Relaxed structures: Sc2InGaN4

In Sc2InGaN4, every In atom was replaced by Al or Y. Each began in the structure of Sc2InGaN4, and the atoms and the lattice relaxed within its symmetry.

Sc2InGaN4 (R3m), relaxed in vdW-DF3-opt1 (Quantum ESPRESSO):
{"group": "R3m", "cell": {"a": 3.171, "c": 30.704}, "sites": [["Ga", "3a", 0, 0, 0.2519], ["In", "3a", 0, 0, 0.5011], ["N", "3a", 0, 0, 0.1229], ["N", "3a", 0, 0, 0.3734], ["N", "3a", 0, 0, 0.6237], ["N", "3a", 0, 0, 0.8804], ["Sc", "3a", 0, 0, 0.7488], ["Sc", "3a", 0, 0, 0.9978]]}

Sc2InGaN4 (R3m), relaxed in r2SCAN+D3(BJ) (our DFT code):
{"group": "R3m", "cell": {"a": 3.162, "c": 30.665}, "sites": [["Ga", "3a", 0, 0, 0.2516], ["In", "3a", 0, 0, 0.5014], ["N", "3a", 0, 0, 0.1234], ["N", "3a", 0, 0, 0.3734], ["N", "3a", 0, 0, 0.6231], ["N", "3a", 0, 0, 0.8804], ["Sc", "3a", 0, 0, 0.749], ["Sc", "3a", 0, 0, 0.9976]]}

Sc2InGaN4 (R3m), relaxed in LDA (SIESTA):
{"group": "R3m", "cell": {"a": 3.146, "c": 30.466}, "sites": [["Ga", "3a", 0, 0, 0.252], ["In", "3a", 0, 0, 0.5011], ["N", "3a", 0, 0, 0.1226], ["N", "3a", 0, 0, 0.3734], ["N", "3a", 0, 0, 0.6239], ["N", "3a", 0, 0, 0.8807], ["Sc", "3a", 0, 0, 0.7487], ["Sc", "3a", 0, 0, 0.9978]]}

Sc2AlGaN4 (R3m), relaxed in r2SCAN (our DFT code):
{"group": "R3m", "cell": {"a": 3.064, "c": 29.811}, "sites": [["Al", "3a", 0, 0, 0.5018], ["Ga", "3a", 0, 0, 0.2479], ["N", "3a", 0, 0, 0.1305], ["N", "3a", 0, 0, 0.3753], ["N", "3a", 0, 0, 0.6206], ["N", "3a", 0, 0, 0.873], ["Sc", "3a", 0, 0, 0.7531], ["Sc", "3a", 0, 0, 0.9978]]}

Sc2AlGaN4 (R3m), relaxed in vdW-DF3-opt1 (Quantum ESPRESSO):
{"group": "R3m", "cell": {"a": 3.065, "c": 29.762}, "sites": [["Al", "3a", 0, 0, 0.4985], ["Ga", "3a", 0, 0, 0.7518], ["N", "3a", 0, 0, 0.1272], ["N", "3a", 0, 0, 0.3788], ["N", "3a", 0, 0, 0.6247], ["N", "3a", 0, 0, 0.8699], ["Sc", "3a", 0, 0, 0.002], ["Sc", "3a", 0, 0, 0.247]]}

Sc2AlGaN4 (R3m), relaxed in r2SCAN+D3(BJ) (our DFT code):
{"group": "R3m", "cell": {"a": 3.053, "c": 29.699}, "sites": [["Al", "3a", 0, 0, 0.4982], ["Ga", "3a", 0, 0, 0.7521], ["N", "3a", 0, 0, 0.127], ["N", "3a", 0, 0, 0.3794], ["N", "3a", 0, 0, 0.6247], ["N", "3a", 0, 0, 0.8694], ["Sc", "3a", 0, 0, 0.0023], ["Sc", "3a", 0, 0, 0.2469]]}

Sc2YGaN4 (R3m), relaxed in r2SCAN (our DFT code):
{"group": "R3m", "cell": {"a": 3.227, "c": 31.037}, "sites": [["Ga", "3a", 0, 0, 0.2522], ["N", "3a", 0, 0, 0.1225], ["N", "3a", 0, 0, 0.3727], ["N", "3a", 0, 0, 0.6239], ["N", "3a", 0, 0, 0.882], ["Sc", "3a", 0, 0, 0.747], ["Sc", "3a", 0, 0, 0.9971], ["Y", "3a", 0, 0, 0.5025]]}

Sc2YGaN4 (R3m), relaxed in vdW-DF3-opt1 (Quantum ESPRESSO):
{"group": "R3m", "cell": {"a": 3.22, "c": 30.876}, "sites": [["Ga", "3a", 0, 0, 0.2522], ["N", "3a", 0, 0, 0.1224], ["N", "3a", 0, 0, 0.3728], ["N", "3a", 0, 0, 0.6243], ["N", "3a", 0, 0, 0.8818], ["Sc", "3a", 0, 0, 0.747], ["Sc", "3a", 0, 0, 0.9972], ["Y", "3a", 0, 0, 0.5023]]}

Sc2YGaN4 (R3m), relaxed in r2SCAN+D3(BJ) (our DFT code):
{"group": "R3m", "cell": {"a": 3.215, "c": 30.92}, "sites": [["Ga", "3a", 0, 0, 0.2523], ["N", "3a", 0, 0, 0.1225], ["N", "3a", 0, 0, 0.3726], ["N", "3a", 0, 0, 0.6239], ["N", "3a", 0, 0, 0.8821], ["Sc", "3a", 0, 0, 0.747], ["Sc", "3a", 0, 0, 0.9971], ["Y", "3a", 0, 0, 0.5025]]}

Sc2YGaN4 (R3m), relaxed in LDA (SIESTA):
{"group": "R3m", "cell": {"a": 3.193, "c": 30.613}, "sites": [["Ga", "3a", 0, 0, 0.2523], ["N", "3a", 0, 0, 0.1223], ["N", "3a", 0, 0, 0.3727], ["N", "3a", 0, 0, 0.6244], ["N", "3a", 0, 0, 0.8819], ["Sc", "3a", 0, 0, 0.7469], ["Sc", "3a", 0, 0, 0.9972], ["Y", "3a", 0, 0, 0.5024]]}

Sc2YGaN4 (R3m), held on the lattice of Sc2InGaN4, relaxed in r2SCAN (our DFT code):
{"group": "R3m", "cell": {"a": 3.174, "c": 30.781}, "sites": [["Ga", "3a", 0, 0, 0.2524], ["N", "3a", 0, 0, 0.1223], ["N", "3a", 0, 0, 0.3726], ["N", "3a", 0, 0, 0.6237], ["N", "3a", 0, 0, 0.8823], ["Sc", "3a", 0, 0, 0.747], ["Sc", "3a", 0, 0, 0.9971], ["Y", "3a", 0, 0, 0.5026]]}

Sc2YGaN4 (R3m), held on the lattice of Sc2InGaN4, relaxed in PBEsol (our DFT code):
{"group": "R3m", "cell": {"a": 3.163, "c": 30.637}, "sites": [["Ga", "3a", 0, 0, 0.7477], ["N", "3a", 0, 0, 0.1179], ["N", "3a", 0, 0, 0.376], ["N", "3a", 0, 0, 0.6274], ["N", "3a", 0, 0, 0.8777], ["Sc", "3a", 0, 0, 0.0029], ["Sc", "3a", 0, 0, 0.253], ["Y", "3a", 0, 0, 0.4975]]}

Sc2YGaN4 (R3m), held on the lattice of Sc2InGaN4, relaxed in vdW-DF3-opt1 (Quantum ESPRESSO):
{"group": "R3m", "cell": {"a": 3.171, "c": 30.705}, "sites": [["Ga", "3a", 0, 0, 0.2524], ["N", "3a", 0, 0, 0.1222], ["N", "3a", 0, 0, 0.3726], ["N", "3a", 0, 0, 0.6242], ["N", "3a", 0, 0, 0.882], ["Sc", "3a", 0, 0, 0.7469], ["Sc", "3a", 0, 0, 0.9972], ["Y", "3a", 0, 0, 0.5024]]}

Sc2YGaN4 (R3m), held on the lattice of Sc2InGaN4, relaxed in r2SCAN+D3(BJ) (our DFT code):
{"group": "R3m", "cell": {"a": 3.162, "c": 30.666}, "sites": [["Ga", "3a", 0, 0, 0.7476], ["N", "3a", 0, 0, 0.1176], ["N", "3a", 0, 0, 0.3763], ["N", "3a", 0, 0, 0.6275], ["N", "3a", 0, 0, 0.8777], ["Sc", "3a", 0, 0, 0.0029], ["Sc", "3a", 0, 0, 0.253], ["Y", "3a", 0, 0, 0.4974]]}

Sc2YGaN4 (R3m), held on the lattice of Sc2InGaN4, relaxed in LDA (SIESTA):
{"group": "R3m", "cell": {"a": 3.146, "c": 30.466}, "sites": [["Ga", "3a", 0, 0, 0.2524], ["N", "3a", 0, 0, 0.1221], ["N", "3a", 0, 0, 0.3726], ["N", "3a", 0, 0, 0.6243], ["N", "3a", 0, 0, 0.8821], ["Sc", "3a", 0, 0, 0.7469], ["Sc", "3a", 0, 0, 0.9972], ["Y", "3a", 0, 0, 0.5024]]}
